Relaxed structures: Hf4MnFe3

Superlattices of Hf4MnFe3 and Zr4MnFe3 were built with (001) interfaces. Each has n planes of Hf and then n of Zr, and n was varied. Each stands free: its atoms and lattice relaxed, so the two kinds of layer share one in-plane lattice. The two pure crystals are given unstrained, in the same structure.

Hf2Zr2MnFe3 (P4mm), 2 + 2 superlattice, spin-polarized, relaxed in HSE06 (doubtful):
{"group": "P4mm", "cell": {"a": 3.242, "c": 13.114}, "sites": [["Fe", "1b", 0.5, 0.5, 0.2466], ["Fe", "1b", 0.5, 0.5, 0.5112], ["Fe", "1b", 0.5, 0.5, 0.7481], ["Hf", "1a", 0, 0, 0.6285], ["Hf", "1a", 0, 0, 0.8807], ["Mn", "1b", 0.5, 0.5, 0.993], ["Zr", "1a", 0, 0, 0.1129], ["Zr", "1a", 0, 0, 0.379]]}

Zr4MnFe3 (P4/mmm), relaxed in HSE06:
{"group": "P4/mmm", "cell": {"a": 3.16, "c": 12.648}, "sites": [["Fe", "1d", 0.5, 0.5, 0.5], ["Fe", "2h", 0.5, 0.5, 0.2538], ["Mn", "1c", 0.5, 0.5, 0], ["Zr", "2g", 0, 0, 0.1229], ["Zr", "2g", 0, 0, 0.3744]]}

Zr4MnFe3 (P4/mmm), relaxed in HISS:
{"group": "P4/mmm", "cell": {"a": 3.167, "c": 12.669}, "sites": [["Fe", "1d", 0.5, 0.5, 0.5], ["Fe", "2h", 0.5, 0.5, 0.2537], ["Mn", "1c", 0.5, 0.5, 0], ["Zr", "2g", 0, 0, 0.123], ["Zr", "2g", 0, 0, 0.3745]]}
